Crystal record: Ru3MnO8 (C2/m)

The starting structure is that of RuO2 (P4_2/mnm), with 1/4 of the Ru replaced by Mn in one ordered arrangement.

Structure relaxed by PBE in a DFT program. Relaxed separately: the machine-learned potential PET-OMat-S.

Computing times, on virtual CPUs of a shared Intel Xeon (Granite Rapids) server
Method | k-points | One run
PBE | 7×7×8 | 77 s on 8 CPUs
PET-OMat-S | n/a | under 1 s on 1 CPU
One run is the wall time to compute the 12-atom cell from scratch, at fixed geometry with those k-points, plus any analysis of its bands, orbitals and charges, which differs between methods.

The density of states is a broadened average over interpolated bands, and can be 20% or more from the value at the Fermi level itself. PBE often misses the gap of magnetic compounds like this one. The formation energy's elemental references include antiferromagnetic fcc Mn. Bulk Ru3MnO8 was computed with parallel spins. At its relaxed geometry under PBE, the lower of two antiparallel starts ends within 15 meV per magnetic atom, so the true order is left open. The k-mesh alone can make changes of about 3% in the density of states, so its trend here is hardly resolved.

data_Ru3MnO8
_symmetry_space_group_name_H-M 'C2/m'
_symmetry_Int_Tables_number 12
_cell_length_a 9.024
_cell_length_b 6.097
_cell_length_c 4.514
_cell_angle_alpha 90
_cell_angle_beta 90.12
_cell_angle_gamma 90
loop_
_atom_site_label
_atom_site_fract_x
_atom_site_fract_y
_atom_site_fract_z
O1 0.0968 0.2582 0.1945
O2 0.347 0 0.2964
O3 0.1495 0 0.6935
Mn1 0 0.5 0
Ru1 0.25 0.25 0.5
Ru2 0 0 0

Property | PBE | PET-OMat-S
Formation energy (eV/atom) | −1.178 | n/a
Spin moment per atom (μB) | 0.15 | n/a
Volume per atom (Å³) | 10.35 | 10.68
Bulk modulus (GPa) | n/a | 193
Density of states within 0.4 eV of E_F (states/eV per atom) | 0.61 | n/a

It has no band gap in PBE, and the states at the Fermi level are mainly Ru d and O p.

At 0 K, PET-OMat-S finds no imaginary vibration at the zone centre.